Relaxed structures: In3GaN4

One point defect at a time was put into In3GaN4: Ga vacancy; In vacancy (site 2 of 3). The perfect cell has 32 atoms. Its lattice was held, and the atoms relaxed.

A neutral In vacancy (site 2 of 3) in In3GaN4 (P3m1), 32-atom cell, spin-polarized, relaxed in PBE (VASP):
{"group": "P3m1", "cell": {"a": 6.986, "c": 11.37}, "sites": [["Ga", "1b", "1/3", "2/3", 0.2486], ["Ga", "3d", 0.3324, 0.1662, 0.2473], ["In", "1a", 0, 0, 0.4921], ["In", "1b", "1/3", "2/3", 0.7486], ["In", "3d", 0.0009, 0.5004, 0.4903], ["In", "3d", 0.0051, 0.5025, 0.008], ["In", "3d", 0.3402, 0.1701, 0.7501], ["N", "1a", 0, 0, 0.297], ["N", "1a", 0, 0, 0.7896], ["N", "1b", "1/3", "2/3", 0.0766], ["N", "1b", "1/3", "2/3", 0.5585], ["N", "3d", 0.0018, 0.5009, 0.8172], ["N", "3d", 0.0021, 0.501, 0.2985], ["N", "3d", 0.335, 0.1675, 0.5578], ["N", "3d", 0.3561, 0.1781, 0.0785]]}
